Relaxed structures: Cr3Fe5

Biaxial strain was applied to Cr3Fe5 in the (001) plane. Positive strain is tensile. The atoms and the rest of the lattice relaxed, so that the only stress is the imposed one.

Cr3Fe5 (Cmmm), -2% biaxial strain in the (001) plane, spin-polarized, relaxed in PBEsol (VASP) (doubtful):
{"group": "Cmmm", "cell": {"a": 6.807, "b": 6.818, "c": 3.551}, "sites": [["Cr", "2a", 0, 0, 0], ["Cr", "4j", 0, 0.2535, 0.5], ["Fe", "2b", 0, 0.5, 0], ["Fe", "4e", 0.25, 0.25, 0], ["Fe", "4h", 0.2484, 0.5, 0.5]]}

Cr3Fe5 (Cmmm), -1% biaxial strain in the (001) plane, spin-polarized, relaxed in PBEsol (VASP) (doubtful):
{"group": "Cmmm", "cell": {"a": 6.877, "b": 6.887, "c": 3.511}, "sites": [["Cr", "2a", 0, 0, 0], ["Cr", "4j", 0, 0.2541, 0.5], ["Fe", "2b", 0, 0.5, 0], ["Fe", "4e", 0.25, 0.25, 0], ["Fe", "4h", 0.2486, 0.5, 0.5]]}

Cr3Fe5 (Cmmm), +1% biaxial strain in the (001) plane, spin-polarized, relaxed in PBEsol (VASP) (doubtful):
{"group": "Cmmm", "cell": {"a": 7.016, "b": 7.026, "c": 3.428}, "sites": [["Cr", "2a", 0, 0, 0], ["Cr", "4j", 0, 0.2552, 0.5], ["Fe", "2b", 0, 0.5, 0], ["Fe", "4e", 0.25, 0.25, 0], ["Fe", "4h", 0.2489, 0.5, 0.5]]}

Cr3Fe5 (Cmmm), +2% biaxial strain in the (001) plane, spin-polarized, relaxed in PBEsol (VASP) (doubtful):
{"group": "Cmmm", "cell": {"a": 7.085, "b": 7.096, "c": 3.386}, "sites": [["Cr", "2a", 0, 0, 0], ["Cr", "4j", 0, 0.2555, 0.5], ["Fe", "2b", 0, 0.5, 0], ["Fe", "4e", 0.25, 0.25, 0], ["Fe", "4h", 0.249, 0.5, 0.5]]}

Cr3Fe5 (Cmmm), +2% biaxial strain in the (001) plane, other dimensions held, spin-polarized, relaxed in PBEsol (VASP) (doubtful):
{"group": "Cmmm", "cell": {"a": 7.085, "b": 7.096, "c": 3.469}, "sites": [["Cr", "2a", 0, 0, 0], ["Cr", "4j", 0, 0.2542, 0.5], ["Fe", "2b", 0, 0.5, 0], ["Fe", "4e", 0.25, 0.25, 0], ["Fe", "4h", 0.2493, 0.5, 0.5]]}
